Trigonal PtCoSe2 from first principles

This crystal was derived from PtCoO2 (R-3m) by replacing O by Se.

Method
We optimised the atoms and lattice with plane-wave PBE in VASP, keeping the symmetry. For comparison we relaxed it with the machine-learned potential PET-OMAD-S.

Computing times, on virtual CPUs of a shared server
Method | k-points | One run
PBE (VASP) | 11×11×11 | 88 s on 1 CPU
rSCAN (VASP) | 11×11×11 | 6.7 min on 2 CPUs
PET-OMAD-S | n/a | under 1 s on 1 CPU
One run is the wall time to compute the 4-atom cell from scratch, at fixed geometry with those k-points, plus any analysis of its bands, orbitals and charges, which differs between methods.

A machine-learned potential finds that this structure, once disturbed, distorts and gains at least 29 meV per atom. PBE: This metal's shear constants change too much with the k-mesh or smearing to give. The properties listed below are for a state with no moment on Co. The plasma energy is the unscreened one, from the bands' slopes on the Fermi surface, which was sampled on a fine grid of its own, and not on the k-mesh. It is not the plasmon's energy, which is shifted by transitions between bands. Among metals that have been measured, Drude fits to optical data mostly come within 10% of such values for simple and noble metals. They are up to about 40% lower for transition metals and their compounds, and lower still for strongly correlated ones. The mean over directions is a root mean square. Spin-orbit coupling can matter with Pt: in tests on metals with 5d elements, it lowered the plasma energy by 5% typically and 17% at most. The product ρλ of resistivity and mean free path follows from the Fermi surface alone, which was sampled on a fine grid of its own, and not on the k-mesh. It assumes one mean free path λ for all electrons, and gives neither ρ nor λ by itself. The smaller it is, the less resistivity a thin film's or wire's surfaces add. As a guide to real films it is rough: among metals that have been measured, fits to resistivity against thickness match it for some, and are larger for most, at times tenfold. The mean over directions is a harmonic one. Spin-orbit coupling can matter with Pt: in tests on W and Pt, it raised ρλ by 10 to 25%.

Structure
data_PtCoSe2
_symmetry_space_group_name_H-M 'R-3m'
_symmetry_Int_Tables_number 166
_cell_length_a 3.386
_cell_length_b 3.386
_cell_length_c 22.186
_cell_angle_alpha 90
_cell_angle_beta 90
_cell_angle_gamma 120
loop_
_atom_site_label
_atom_site_fract_x
_atom_site_fract_y
_atom_site_fract_z
Se1 0 0 0.1079
Co1 0 0 0.5
Pt1 0 0 0

Properties
Property | Method and value
Formation energy (eV/atom) | PBE gives −0.080
Volume per atom (Å³) | PBE gives 18.35, PET-OMAD-S gives 17.21
Drude plasma energy (mean over directions), in eV | PBE gives 3.55
Resistivity times mean free path, ρλ (mean over directions), in 10⁻¹⁶ Ω m² | PBE gives 12.5

It has no band gap in PBE, and the states at the Fermi level are mainly Pt d and Co d. Local-orbital PBEsol in the program SIESTA disagrees on the formation energy, giving 0.060 eV/atom.

Stability
At 0 K, PBE finds no imaginary vibration at the zone centre, though PET-OMAD-S finds it unstable, with imaginary vibration in a supercell of 64 atoms (down to 75i cm⁻¹).